Relaxed structures: WAs2

Films of WAs2 with (100) faces were cut to different thicknesses. Each has the bulk's composition, and bare surfaces. The in-plane lattice was held at the bulk's, and all atoms relaxed.

The (100) surface of WAs2 (C2/m), 4.0 Å film, relaxed in PBEsol (GPAW):
6
Lattice="7.6718 0 0 0 3.303 0 0 0 15.4148" pbc="T T F"
As 0.956 1.652 6.599
As 4.325 0 6.706
W 6.826 0 7.281
W 3.056 1.652 8.134
As 5.556 1.652 8.708
As 1.253 0 8.816

The (100) surface of WAs2 (C2/m), 7.9 Å film, relaxed in PBEsol (GPAW):
12
Lattice="7.6718 0 0 0 3.303 0 0 0 19.3749" pbc="T T F"
As 1.021 1.652 6.534
As 4.188 0 6.766
W 6.836 0 7.107
W 2.986 1.652 8.424
As 5.58 1.652 8.516
As 0.938 0 8.936
As 3.481 0 10.439
As 6.51 1.652 10.859
W 1.432 1.652 10.951
W 5.255 0 12.268
As 0.231 0 12.609
As 3.398 1.652 12.841

The (100) surface of WAs2 (C2/m), 11.9 Å film, relaxed in PBEsol (GPAW):
18
Lattice="7.6718 0 0 0 3.303 0 0 0 23.3351" pbc="T T F"
As 0.997 1.652 6.524
As 4.152 0 6.737
W 6.804 0 7.111
W 2.986 1.652 8.446
As 5.55 1.652 8.493
As 0.929 0 8.898
As 3.468 0 10.422
As 6.424 1.652 10.826
W 1.373 1.652 10.927
W 5.256 0 12.408
As 0.204 0 12.51
As 3.161 1.652 12.913
As 5.699 1.652 14.437
As 1.078 0 14.842
W 3.643 0 14.89
W 7.496 1.652 16.224
As 2.476 1.652 16.598
As 5.631 0 16.811

The (100) surface of WAs2 (C2/m), 15.8 Å film, relaxed in PBEsol (GPAW):
24
Lattice="7.6718 0 0 0 3.303 0 0 0 27.2953" pbc="T T F"
As 1.011 1.652 6.536
As 4.159 0 6.742
W 6.815 0 7.114
W 2.992 1.652 8.455
As 5.555 1.652 8.485
As 0.938 0 8.902
As 3.471 0 10.43
As 6.423 1.652 10.819
W 1.364 1.652 10.936
W 5.28 0 12.444
As 0.181 0 12.495
As 3.146 1.652 12.887
As 5.692 1.652 14.408
As 0.985 0 14.8
W 3.557 0 14.851
W 7.474 1.652 16.359
As 2.415 1.652 16.476
As 5.367 0 16.865
As 0.228 0 18.393
As 3.283 1.652 18.81
W 5.846 1.652 18.84
W 2.023 0 20.181
As 4.679 0 20.553
As 0.155 1.652 20.76
